Relaxed structures: GeSi3C4

In GeSi3C4, every Ge atom was replaced by Ti, Zr or Sn. Each began in the structure of GeSi3C4, and the atoms and the lattice relaxed within its symmetry.

GeSi3C4 (Pmm2), unstable to distortion according to a learned potential, relaxed in rev-vdW-DF2 (VASP):
{"group": "Pmm2", "cell": {"a": 3.147, "b": 6.497, "c": 5.53}, "sites": [["C", "1a", 0, 0, 0.6873], ["C", "1a", 0, 0, 0.9469], ["C", "1b", 0, 0.5, 0.339], ["C", "1d", 0.5, 0.5, 0.8586], ["Ge", "1d", 0.5, 0.5, 0.5172], ["Si", "1b", 0, 0.5, 0.0168], ["Si", "1c", 0.5, 0, 0.1131], ["Si", "1c", 0.5, 0, 0.521]]}

SnSi3C4 (Pmm2), unstable to distortion according to a learned potential, relaxed in rev-vdW-DF2 (VASP):
{"group": "Pmm2", "cell": {"a": 3.229, "b": 6.462, "c": 5.73}, "sites": [["C", "1a", 0, 0, 0.6768], ["C", "1a", 0, 0, 0.9304], ["C", "1b", 0, 0.5, 0.3318], ["C", "1d", 0.5, 0.5, 0.8914], ["Si", "1b", 0, 0.5, 0.0301], ["Si", "1c", 0.5, 0, 0.0957], ["Si", "1c", 0.5, 0, 0.509], ["Sn", "1d", 0.5, 0.5, 0.5348]]}

ZrSi3C4 (Pmm2), held on the lattice of GeSi3C4, relaxed in rev-vdW-DF2 (VASP):
{"group": "Pmm2", "cell": {"a": 3.148, "b": 6.507, "c": 5.529}, "sites": [["C", "1a", 0, 0, 0.0115], ["C", "1a", 0, 0, 0.7561], ["C", "1b", 0, 0.5, 0.2478], ["C", "1d", 0.5, 0.5, 0.8184], ["Si", "1b", 0, 0.5, 0.9431], ["Si", "1c", 0.5, 0, 0.1822], ["Si", "1c", 0.5, 0, 0.5857], ["Zr", "1d", 0.5, 0.5, 0.4552]]}
